Relaxed structures: Sc3In3AlN7

In Sc3In3AlN7, one Sc atom in 9 (site 1 of 3) was replaced by Ti, Y or Hf. All runs used one cell of 42 atoms, in which the atoms and the lattice relaxed.

Ti substituting for Sc (site 1 of 3) in Sc3In3AlN7 (R3m), 1 in 9, relaxed in r2SCAN:
42
Lattice="4.7757 -2.7572 -0.0001 0.0001 5.5146 0.0001 -1.5922 0.9193 18.1482" pbc="T T T"
N -0.003 1.84 1.08
N 3.186 1.84 1.08
N 1.592 4.593 1.081
In 3.184 -1.838 2.504
In 1.592 0.919 2.506
In 0 3.677 2.504
N 0 0 3.875
N 3.184 0 3.875
N 1.592 2.757 3.875
Sc 1.592 -0.919 5.145
Sc 0 1.838 5.145
Sc 3.184 1.838 5.145
N 1.592 0.919 6.398
N 0 3.677 6.398
N 3.183 3.676 6.398
In 0 0.001 7.785
In 3.185 0 7.785
In 1.591 2.757 7.785
N 1.592 -0.919 9.161
N 0 1.838 9.153
N 3.184 1.838 9.161
Sc 1.594 0.918 10.422
Sc 0 3.679 10.422
Sc 3.181 3.675 10.422
N 3.243 -0.034 11.747
N 0 0.068 11.746
N 1.533 2.724 11.746
Ti -0.002 1.839 12.896
Sc 1.591 -0.919 13.021
Sc 3.183 1.839 13.021
N 3.231 -1.811 14.23
N 1.546 0.946 14.232
N 0 3.622 14.23
In 0 0.008 15.621
In 3.19 -0.003 15.621
In 1.585 2.753 15.621
N 0 1.838 17.044
N 3.184 1.839 17.02
N 1.592 4.595 17.02
Al -1.588 0.922 18.137
Al 1.588 0.922 18.138
Al 0 3.672 18.137

Ti substituting for Sc (site 1 of 3) in Sc3In3AlN7 (R3m), 1 in 9, relaxed in PBEsol:
42
Lattice="4.7612 -2.7489 0 0 5.4978 0 -1.5872 0.9163 18.0671" pbc="T T T"
N -0.003 1.834 1.075
N 3.176 1.835 1.076
N 1.586 4.579 1.076
In 3.174 -1.833 2.503
In 1.587 0.916 2.504
In 0 3.665 2.503
N 0 0 3.874
N 3.174 0 3.874
N 1.587 2.748 3.874
Sc 1.587 -0.916 5.129
Sc 0 1.833 5.129
Sc 3.174 1.833 5.129
N 1.588 0.916 6.366
N 0 3.666 6.366
N 3.173 3.665 6.366
In 0 0.001 7.754
In 3.175 -0.001 7.754
In 1.586 2.748 7.754
N 1.587 -0.916 9.131
N 0 1.833 9.123
N 3.174 1.833 9.131
Sc 1.591 0.914 10.376
Sc 0 3.668 10.376
Sc 3.171 3.663 10.376
N 3.233 -0.034 11.69
N 0 0.068 11.69
N 1.528 2.715 11.69
Ti 0 1.832 12.827
Sc 1.587 -0.916 12.954
Sc 3.174 1.832 12.954
N 3.224 -1.804 14.147
N 1.538 0.945 14.146
N 0 3.608 14.147
In 0 0.007 15.54
In 3.18 -0.004 15.54
In 1.581 2.745 15.54
N 1.587 -0.916 16.943
N 3.174 1.832 16.943
N 0 1.832 16.966
Al -1.584 0.918 18.056
Al 1.584 0.918 18.056
Al 0 3.661 18.056

Ti substituting for Sc (site 1 of 3) in Sc3In3AlN7 (R3m), 1 in 9, relaxed in r2SCAN+SOC:
42
Lattice="4.7754 -2.7571 0 0 5.5142 0 -1.5919 0.9191 18.1458" pbc="T T T"
N -0.003 1.84 1.081
N 3.186 1.84 1.081
N 1.592 4.593 1.081
In 3.184 -1.838 2.504
In 1.592 0.919 2.505
In 0 3.676 2.504
N 0 0 3.874
N 3.183 0 3.874
N 1.592 2.757 3.874
Sc 1.592 -0.919 5.144
Sc 0 1.838 5.144
Sc 3.184 1.838 5.144
N 1.592 0.919 6.398
N 0 3.677 6.397
N 3.183 3.676 6.397
In 0 0.001 7.784
In 3.184 0 7.784
In 1.591 2.757 7.784
N 1.592 -0.919 9.159
N 0 1.838 9.152
N 3.184 1.838 9.159
Sc 1.594 0.918 10.42
Sc 0 3.679 10.42
Sc 3.181 3.675 10.42
N 3.242 -0.034 11.745
N 0 0.068 11.745
N 1.533 2.723 11.745
Ti 0 1.838 12.894
Sc 1.592 -0.919 13.019
Sc 3.183 1.838 13.019
N 3.23 -1.811 14.229
N 1.545 0.946 14.229
N 0 3.622 14.229
In 0 0.008 15.619
In 3.19 -0.004 15.619
In 1.585 2.753 15.619
N 1.592 -0.919 17.018
N 0 1.838 17.041
N 3.184 1.838 17.018
Al -1.588 0.921 18.135
Al 1.588 0.921 18.135
Al 0 3.672 18.135

Y substituting for Sc (site 1 of 3) in Sc3In3AlN7 (R3m), 1 in 9, relaxed in r2SCAN:
42
Lattice="4.82 -2.7828 0 0 5.5656 0 -1.6067 0.9277 18.2221" pbc="T T T"
Al 3.221 -0.005 0.016
Al 1.607 2.792 0.016
Al 4.812 2.778 0.016
N 1.607 -0.924 1.118
N 0.003 1.853 1.118
N 3.21 1.853 1.118
In 3.213 -1.855 2.525
In 1.607 0.928 2.522
In 0 3.71 2.525
N 0 0 3.898
N 3.214 0 3.898
N 1.607 2.783 3.898
Sc 1.607 -0.927 5.152
Sc 0 1.855 5.151
Sc 3.213 1.855 5.152
N 3.214 -1.855 6.408
N 1.607 0.928 6.408
N 0 3.71 6.408
In 0 0.002 7.779
In 3.215 -0.001 7.779
In 1.605 2.782 7.779
N 1.607 -0.928 9.151
N 0 1.855 9.158
N 3.213 1.855 9.151
Sc 1.615 0.923 10.4
Sc 0 3.72 10.4
Sc 3.205 3.705 10.4
N 3.167 0.027 11.705
N 1.653 2.81 11.705
N 0 5.512 11.705
Sc 1.607 -0.928 13.04
Sc 3.213 1.855 13.04
Y 0 1.855 13.083
N 1.664 0.894 14.362
N 3.156 3.677 14.362
N 0 3.777 14.362
In 3.207 0.004 15.731
In 1.613 2.787 15.731
In 0 5.558 15.731
N 0 1.855 17.122
N 1.606 -0.927 17.154
N 3.213 1.855 17.154

Y substituting for Sc (site 1 of 3) in Sc3In3AlN7 (R3m), 1 in 9, relaxed in PBEsol:
42
Lattice="4.8066 -2.7751 -0.0001 -0.0001 5.5501 0 -1.6024 0.9251 18.1306" pbc="T T T"
Al 3.211 -0.004 0.015
Al 1.602 2.783 0.015
Al 4.8 2.771 0.015
N 1.602 -0.921 1.112
N 0.003 1.848 1.112
N 3.201 1.848 1.112
In 3.204 -1.85 2.521
In 1.602 0.925 2.52
In 0 3.7 2.521
N 3.205 0 3.896
N 1.602 2.776 3.896
N -0.001 5.55 3.896
Sc 1.602 -0.925 5.132
Sc 3.204 1.85 5.132
Sc 0 1.85 5.132
N 3.205 -1.85 6.372
N 1.602 0.925 6.372
N 0 3.7 6.372
In 0 0.001 7.744
In 3.206 -0.001 7.744
In 1.601 2.774 7.744
N 1.602 -0.925 9.117
N 3.204 1.85 9.117
N 0 1.85 9.124
Sc 1.61 0.921 10.348
Sc 0 3.709 10.348
Sc 3.197 3.696 10.348
N 3.159 0.026 11.642
N 1.648 2.801 11.642
N 0 5.497 11.642
Sc 1.602 -0.925 12.964
Sc 3.204 1.85 12.964
Y 0 1.85 13.013
N 1.661 0.891 14.272
N 3.146 3.666 14.272
N 0 3.767 14.272
In 3.198 0.004 15.64
In 1.608 2.779 15.64
In 0 5.543 15.64
N -0.001 1.85 17.035
N 1.601 -0.925 17.066
N 3.204 1.85 17.066

Y substituting for Sc (site 1 of 3) in Sc3In3AlN7 (R3m), 1 in 9, relaxed in r2SCAN+SOC:
42
Lattice="4.8196 -2.7826 0 0 5.5651 0 -1.6066 0.9276 18.22" pbc="T T T"
Al 3.221 -0.005 0.016
Al 1.606 2.792 0.016
Al 4.812 2.778 0.016
N 1.606 -0.924 1.118
N 0.003 1.853 1.118
N 3.21 1.853 1.118
In 3.213 -1.855 2.525
In 1.607 0.928 2.522
In 0 3.71 2.525
N 0 0 3.898
N 3.213 0 3.898
N 1.606 2.783 3.898
Sc 1.606 -0.927 5.151
Sc 0 1.855 5.15
Sc 3.213 1.855 5.151
N 3.213 -1.855 6.407
N 1.607 0.927 6.407
N 0 3.71 6.407
In 0 0.002 7.778
In 3.214 -0.001 7.778
In 1.605 2.782 7.778
N 1.607 -0.927 9.15
N 3.213 1.855 9.15
N 0 1.855 9.157
Sc 1.615 0.923 10.399
Sc 0 3.72 10.399
Sc 3.204 3.705 10.399
N 3.166 0.027 11.704
N 1.653 2.809 11.704
N 0 5.511 11.704
Sc 1.607 -0.928 13.038
Sc 3.213 1.855 13.038
Y 0 1.855 13.082
N 1.664 0.894 14.361
N 3.156 3.677 14.361
N 0 3.776 14.361
In 3.206 0.004 15.729
In 1.613 2.786 15.729
In 0 5.558 15.729
N 0 1.855 17.119
N 1.606 -0.927 17.152
N 3.213 1.855 17.152

Hf substituting for Sc (site 1 of 3) in Sc3In3AlN7 (R3m), 1 in 9, relaxed in r2SCAN:
42
Lattice="4.7927 -2.7671 -0.0001 0 5.5341 0 -1.5978 0.9225 18.2032" pbc="T T T"
Al 0.005 0.003 0.01
Al 3.19 0.003 0.01
Al 1.598 2.761 0.01
N -0.001 1.845 1.093
N 3.195 1.845 1.093
N 1.597 4.611 1.094
In 3.195 -1.845 2.521
In 1.597 0.922 2.524
In 0 3.69 2.521
N 0 0 3.884
N 3.195 0 3.884
N 1.597 2.767 3.884
Sc 1.597 -0.922 5.158
Sc 0 1.845 5.157
Sc 3.195 1.845 5.158
N 1.598 0.922 6.402
N 0 3.69 6.402
N 3.194 3.689 6.402
In 0 0.002 7.793
In 3.196 -0.001 7.793
In 1.596 2.766 7.793
N 1.597 -0.922 9.16
N 0 1.845 9.155
N 3.195 1.845 9.16
Sc 1.605 0.918 10.423
Sc 0 3.697 10.423
Sc 3.188 3.685 10.422
N 0 0.029 11.755
N 3.22 -0.015 11.754
N 1.572 2.752 11.755
Sc 1.597 -0.922 13.029
Hf 0 1.845 12.999
Sc 3.195 1.845 13.029
N 3.215 -1.834 14.307
N 1.578 0.934 14.308
N 0 3.667 14.308
In 3.19 0.003 15.7
In 1.603 2.77 15.7
In 0 5.528 15.7
N 1.598 -0.922 17.095
N 0 1.845 17.101
N 3.195 1.845 17.095

Hf substituting for Sc (site 1 of 3) in Sc3In3AlN7 (R3m), 1 in 9, relaxed in PBEsol:
42
Lattice="4.7788 -2.759 -0.0001 0.0001 5.5182 0.0001 -1.5933 0.9199 18.1226" pbc="T T T"
Al 0.004 0.002 0.01
Al 3.182 0.002 0.01
Al 1.593 2.755 0.01
N -0.001 1.84 1.089
N 3.186 1.84 1.089
N 1.593 4.598 1.089
In 3.186 -1.839 2.52
In 1.593 0.92 2.522
In 0 3.679 2.52
N 0 0 3.884
N 3.186 0 3.884
N 1.593 2.759 3.884
Sc 1.593 -0.92 5.142
Sc 0 1.84 5.141
Sc 3.186 1.84 5.142
N 1.593 0.92 6.37
N 0 3.68 6.37
N 3.185 3.679 6.37
In 0 0.002 7.761
In 3.187 -0.001 7.761
In 1.591 2.758 7.761
N 1.593 -0.919 9.13
N 0 1.84 9.124
N 3.186 1.84 9.13
Sc 1.6 0.916 10.376
Sc 0 3.687 10.376
Sc 3.179 3.675 10.376
N 0 0.026 11.695
N 3.208 -0.013 11.695
N 1.57 2.746 11.695
Hf 0 1.84 12.933
Sc 1.593 -0.919 12.962
Sc 3.185 1.84 12.962
N 3.203 -1.83 14.226
N 1.576 0.929 14.226
N 0 3.659 14.226
In 3.18 0.003 15.62
In 1.599 2.762 15.621
In 0 5.512 15.621
N 1.593 -0.92 17.02
N 0 1.839 17.024
N 3.186 1.839 17.02

Hf substituting for Sc (site 1 of 3) in Sc3In3AlN7 (R3m), 1 in 9, relaxed in r2SCAN+SOC:
42
Lattice="4.7923 -2.7668 0 0 5.5337 0 -1.5975 0.9223 18.2007" pbc="T T T"
Al 0.005 0.003 0.01
Al 3.19 0.003 0.01
Al 1.597 2.761 0.01
N -0.001 1.845 1.093
N 3.195 1.845 1.094
N 1.597 4.611 1.094
In 3.195 -1.845 2.521
In 1.597 0.922 2.523
In 0 3.689 2.521
N 0 0 3.883
N 3.195 0 3.883
N 1.597 2.767 3.883
Sc 1.597 -0.922 5.157
Sc 0 1.845 5.156
Sc 3.195 1.845 5.157
N 1.598 0.922 6.402
N 0 3.69 6.402
N 3.194 3.689 6.402
In 0 0.002 7.792
In 3.196 -0.001 7.792
In 1.596 2.766 7.792
N 1.597 -0.922 9.159
N 0 1.845 9.153
N 3.195 1.845 9.159
Sc 1.605 0.918 10.421
Sc 0 3.697 10.421
Sc 3.188 3.685 10.421
N 0 0.03 11.753
N 3.221 -0.015 11.753
N 1.571 2.752 11.753
Sc 1.597 -0.922 13.027
Hf 0 1.845 12.997
Sc 3.195 1.845 13.027
N 3.215 -1.833 14.305
N 1.578 0.934 14.305
N 0 3.666 14.305
In 3.19 0.003 15.698
In 1.603 2.77 15.698
In 0 5.527 15.698
N 1.598 -0.922 17.092
N 0 1.844 17.099
N 3.195 1.844 17.092
